Relaxed structures: AgAlO2

In AgAlO2, one Ag atom in 8 was replaced by Fe, Sb or W. All runs used one cell of 32 atoms, in which the atoms and the lattice relaxed.

Fe substituting for Ag in AgAlO2 (P63/mmc), 1 in 8, spin-polarized, relaxed in r2SCAN:
{"group": "P-6m2", "cell": {"a": 5.751, "c": 12.183}, "sites": [["Ag", "1f", "2/3", "1/3", 0.5], ["Ag", "3j", 0.0001, 0.5, 0], ["Ag", "3k", 0.1659, 0.3319, 0.5], ["Al", "2h", "1/3", "2/3", 0.2491], ["Al", "6n", 0.3343, 0.1672, 0.248], ["Fe", "1a", 0, 0, 0], ["O", "2g", 0, 0, 0.1599], ["O", "2i", "2/3", "1/3", 0.3281], ["O", "6n", 0.1645, 0.329, 0.3261], ["O", "6n", 0.5001, 0.0002, 0.1726]]}

Fe substituting for Ag in AgAlO2 (P63/mmc), 1 in 8, spin-polarized, relaxed in PBEsol:
{"group": "P-6m2", "cell": {"a": 5.753, "c": 12.112}, "sites": [["Ag", "1f", "2/3", "1/3", 0.5], ["Ag", "3j", 0.0001, 0.5001, 0], ["Ag", "3k", 0.1659, 0.3318, 0.5], ["Al", "2h", "1/3", "2/3", 0.2492], ["Al", "6n", 0.3343, 0.1671, 0.2479], ["Fe", "1a", 0, 0, 0], ["O", "2g", 0, 0, 0.1588], ["O", "2i", "2/3", "1/3", 0.3286], ["O", "6n", 0.1645, 0.329, 0.3267], ["O", "6n", 0.5, 0.0001, 0.1718]]}

Fe substituting for Ag in AgAlO2 (P63/mmc), 1 in 8, spin-polarized, relaxed in r2SCAN+rVV10:
{"group": "P-6m2", "cell": {"a": 5.732, "c": 12.156}, "sites": [["Ag", "1f", "2/3", "1/3", 0.5], ["Ag", "3j", 0.0001, 0.5, 0], ["Ag", "3k", 0.166, 0.332, 0.5], ["Al", "2h", "1/3", "2/3", 0.2492], ["Al", "6n", 0.3342, 0.1671, 0.248], ["Fe", "1a", 0, 0, 0], ["O", "2g", 0, 0, 0.1598], ["O", "2i", "2/3", "1/3", 0.3282], ["O", "6n", 0.1645, 0.3291, 0.3263], ["O", "6n", 0.5001, 0.0002, 0.1723]]}

Sb substituting for Ag in AgAlO2 (P63/mmc), 1 in 8, relaxed in r2SCAN:
{"group": "P-6m2", "cell": {"a": 5.756, "c": 12.416}, "sites": [["Ag", "1f", "2/3", "1/3", 0.5], ["Ag", "3j", 0.5001, 0.0003, 0], ["Ag", "3k", 0.1668, 0.3337, 0.5], ["Al", "2h", "1/3", "2/3", 0.2516], ["Al", "6n", 0.3345, 0.1672, 0.2534], ["O", "2g", 0, 0, 0.1771], ["O", "2i", "2/3", "1/3", 0.33], ["O", "6n", 0.1668, 0.3336, 0.3298], ["O", "6n", 0.5003, 0.0005, 0.1754], ["Sb", "1a", 0, 0, 0]]}

Sb substituting for Ag in AgAlO2 (P63/mmc), 1 in 8, relaxed in PBEsol:
{"group": "P-6m2", "cell": {"a": 5.757, "c": 12.357}, "sites": [["Ag", "1f", "2/3", "1/3", 0.5], ["Ag", "3j", 0.5002, 0.0003, 0], ["Ag", "3k", 0.1669, 0.3338, 0.5], ["Al", "2h", "1/3", "2/3", 0.2516], ["Al", "6n", 0.3345, 0.1672, 0.2537], ["O", "2g", 0, 0, 0.1774], ["O", "2i", "2/3", "1/3", 0.3307], ["O", "6n", 0.167, 0.334, 0.3306], ["O", "6n", 0.5003, 0.0006, 0.1746], ["Sb", "1a", 0, 0, 0]]}

Sb substituting for Ag in AgAlO2 (P63/mmc), 1 in 8, relaxed in r2SCAN+rVV10:
{"group": "P-6m2", "cell": {"a": 5.737, "c": 12.387}, "sites": [["Ag", "1f", "2/3", "1/3", 0.5], ["Ag", "3j", 0.5001, 0.0003, 0], ["Ag", "3k", 0.1668, 0.3337, 0.5], ["Al", "2h", "1/3", "2/3", 0.2516], ["Al", "6n", 0.3345, 0.1672, 0.2534], ["O", "2g", 0, 0, 0.1769], ["O", "2i", "2/3", "1/3", 0.3302], ["O", "6n", 0.1668, 0.3337, 0.33], ["O", "6n", 0.5003, 0.0006, 0.1751], ["Sb", "1a", 0, 0, 0]]}

W substituting for Ag in AgAlO2 (P63/mmc), 1 in 8, relaxed in r2SCAN:
{"group": "P-6m2", "cell": {"a": 5.757, "c": 12.409}, "sites": [["Ag", "1f", "2/3", "1/3", 0.5], ["Ag", "3j", 0.5002, 0.0003, 0], ["Ag", "3k", 0.1653, 0.3306, 0.5], ["Al", "2h", "1/3", "2/3", 0.2498], ["Al", "6n", 0.3416, 0.1708, 0.2538], ["O", "2g", 0, 0, 0.1554], ["O", "2i", "2/3", "1/3", 0.3336], ["O", "6n", 0.1621, 0.3243, 0.3277], ["O", "6n", 0.5013, 0.0025, 0.1796], ["W", "1a", 0, 0, 0]]}

W substituting for Ag in AgAlO2 (P63/mmc), 1 in 8, relaxed in PBEsol:
{"group": "P-6m2", "cell": {"a": 5.755, "c": 12.361}, "sites": [["Ag", "1f", "2/3", "1/3", 0.5], ["Ag", "3j", 0.5002, 0.0004, 0], ["Ag", "3k", 0.1652, 0.3303, 0.5], ["Al", "2h", "1/3", "2/3", 0.2498], ["Al", "6n", 0.3417, 0.1709, 0.2541], ["O", "2g", 0, 0, 0.1549], ["O", "2i", "2/3", "1/3", 0.3344], ["O", "6n", 0.1623, 0.3247, 0.3284], ["O", "6n", 0.5013, 0.0025, 0.179], ["W", "1a", 0, 0, 0]]}

W substituting for Ag in AgAlO2 (P63/mmc), 1 in 8, relaxed in r2SCAN+rVV10:
{"group": "P-6m2", "cell": {"a": 5.738, "c": 12.376}, "sites": [["Ag", "1f", "2/3", "1/3", 0.5], ["Ag", "3j", 0.5002, 0.0003, 0], ["Ag", "3k", 0.1654, 0.3308, 0.5], ["Al", "2h", "1/3", "2/3", 0.2498], ["Al", "6n", 0.3413, 0.1706, 0.2536], ["O", "2g", 0, 0, 0.1558], ["O", "2i", "2/3", "1/3", 0.3336], ["O", "6n", 0.1623, 0.3246, 0.3279], ["O", "6n", 0.5012, 0.0024, 0.1792], ["W", "1a", 0, 0, 0]]}
